Relaxed structures: Ag3In

In Ag3In, one Ag atom in 24 was replaced by Al, Cr or Ta. All runs used one cell of 32 atoms, in which the atoms and the lattice relaxed.

Al substituting for Ag in Ag3In (Pm-3m), 1 in 24, relaxed in r2SCAN:
{"group": "P4/mmm", "cell": {"a": 8.499, "c": 8.108}, "sites": [["Ag", "1b", 0, 0, 0.5], ["Ag", "1c", 0.5, 0.5, 0], ["Ag", "1d", 0.5, 0.5, 0.5], ["Ag", "2e", 0, 0.5, 0.5], ["Ag", "2f", 0, 0.5, 0], ["Ag", "8s", 0, 0.2467, 0.2445], ["Ag", "8t", 0.249, 0.5, 0.2522], ["Al", "1a", 0, 0, 0], ["In", "4j", 0.2535, 0.2535, 0], ["In", "4k", 0.2483, 0.2483, 0.5]]}

Al substituting for Ag in Ag3In (Pm-3m), 1 in 24, relaxed in PBEsol:
{"group": "P4/mmm", "cell": {"a": 8.418, "c": 8.002}, "sites": [["Ag", "1b", 0, 0, 0.5], ["Ag", "1c", 0.5, 0.5, 0], ["Ag", "1d", 0.5, 0.5, 0.5], ["Ag", "2e", 0, 0.5, 0.5], ["Ag", "2f", 0, 0.5, 0], ["Ag", "8s", 0, 0.2468, 0.244], ["Ag", "8t", 0.249, 0.5, 0.2528], ["Al", "1a", 0, 0, 0], ["In", "4j", 0.2548, 0.2548, 0], ["In", "4k", 0.2478, 0.2478, 0.5]]}

Al substituting for Ag in Ag3In (Pm-3m), 1 in 24, relaxed in HSE06:
{"group": "P4/mmm", "cell": {"a": 8.55, "c": 8.154}, "sites": [["Ag", "1b", 0, 0, 0.5], ["Ag", "1c", 0.5, 0.5, 0], ["Ag", "1d", 0.5, 0.5, 0.5], ["Ag", "2e", 0, 0.5, 0.5], ["Ag", "2f", 0, 0.5, 0], ["Ag", "8s", 0, 0.2466, 0.2444], ["Ag", "8t", 0.2489, 0.5, 0.2521], ["Al", "1a", 0, 0, 0], ["In", "4j", 0.2537, 0.2537, 0], ["In", "4k", 0.2483, 0.2483, 0.5]]}

Cr substituting for Ag in Ag3In (Pm-3m), 1 in 24, spin-polarized, relaxed in r2SCAN:
{"group": "P4/mmm", "cell": {"a": 8.37, "c": 8.372}, "sites": [["Ag", "1b", 0, 0, 0.5], ["Ag", "1c", 0.5, 0.5, 0], ["Ag", "1d", 0.5, 0.5, 0.5], ["Ag", "2e", 0, 0.5, 0.5], ["Ag", "2f", 0, 0.5, 0], ["Ag", "8s", 0, 0.2489, 0.2499], ["Ag", "8t", 0.2498, 0.5, 0.2495], ["Cr", "1a", 0, 0, 0], ["In", "4j", 0.2495, 0.2495, 0], ["In", "4k", 0.2504, 0.2504, 0.5]]}

Cr substituting for Ag in Ag3In (Pm-3m), 1 in 24, spin-polarized, relaxed in PBEsol:
{"group": "P4/mmm", "cell": {"a": 8.263, "c": 8.291}, "sites": [["Ag", "1b", 0, 0, 0.5], ["Ag", "1c", 0.5, 0.5, 0], ["Ag", "1d", 0.5, 0.5, 0.5], ["Ag", "2e", 0, 0.5, 0.5], ["Ag", "2f", 0, 0.5, 0], ["Ag", "8s", 0, 0.2484, 0.2495], ["Ag", "8t", 0.2498, 0.5, 0.2492], ["Cr", "1a", 0, 0, 0], ["In", "4j", 0.2486, 0.2486, 0], ["In", "4k", 0.2503, 0.2503, 0.5]]}

Cr substituting for Ag in Ag3In (Pm-3m), 1 in 24, spin-polarized, relaxed in HSE06:
{"group": "P4/mmm", "cell": {"a": 8.432, "c": 8.404}, "sites": [["Ag", "1b", 0, 0, 0.5], ["Ag", "1c", 0.5, 0.5, 0], ["Ag", "1d", 0.5, 0.5, 0.5], ["Ag", "2e", 0, 0.5, 0.5], ["Ag", "2f", 0, 0.5, 0], ["Ag", "8s", 0, 0.2492, 0.2497], ["Ag", "8t", 0.2499, 0.5, 0.2498], ["Cr", "1a", 0, 0, 0], ["In", "4j", 0.2502, 0.2502, 0], ["In", "4k", 0.2502, 0.2502, 0.5]]}

Ta substituting for Ag in Ag3In (Pm-3m), 1 in 24, relaxed in r2SCAN:
{"group": "P4/mmm", "cell": {"a": 8.32, "c": 8.483}, "sites": [["Ag", "1b", 0, 0, 0.5], ["Ag", "1c", 0.5, 0.5, 0], ["Ag", "1d", 0.5, 0.5, 0.5], ["Ag", "2e", 0, 0.5, 0.5], ["Ag", "2f", 0, 0.5, 0], ["Ag", "8s", 0, 0.2495, 0.2523], ["Ag", "8t", 0.2501, 0.5, 0.2485], ["In", "4j", 0.2481, 0.2481, 0], ["In", "4k", 0.2516, 0.2516, 0.5], ["Ta", "1a", 0, 0, 0]]}

Ta substituting for Ag in Ag3In (Pm-3m), 1 in 24, relaxed in PBEsol:
{"group": "P4/mmm", "cell": {"a": 8.247, "c": 8.354}, "sites": [["Ag", "1b", 0, 0, 0.5], ["Ag", "1c", 0.5, 0.5, 0], ["Ag", "1d", 0.5, 0.5, 0.5], ["Ag", "2e", 0, 0.5, 0.5], ["Ag", "2f", 0, 0.5, 0], ["Ag", "8s", 0, 0.2497, 0.2516], ["Ag", "8t", 0.2501, 0.5, 0.2489], ["In", "4j", 0.2493, 0.2493, 0], ["In", "4k", 0.2513, 0.2513, 0.5], ["Ta", "1a", 0, 0, 0]]}

Ta substituting for Ag in Ag3In (Pm-3m), 1 in 24, relaxed in HSE06:
{"group": "P4/mmm", "cell": {"a": 8.35, "c": 8.565}, "sites": [["Ag", "1b", 0, 0, 0.5], ["Ag", "1c", 0.5, 0.5, 0], ["Ag", "1d", 0.5, 0.5, 0.5], ["Ag", "2e", 0, 0.5, 0.5], ["Ag", "2f", 0, 0.5, 0], ["Ag", "8s", 0, 0.2491, 0.252], ["Ag", "8t", 0.25, 0.5, 0.2484], ["In", "4j", 0.2471, 0.2471, 0], ["In", "4k", 0.2516, 0.2516, 0.5], ["Ta", "1a", 0, 0, 0]]}
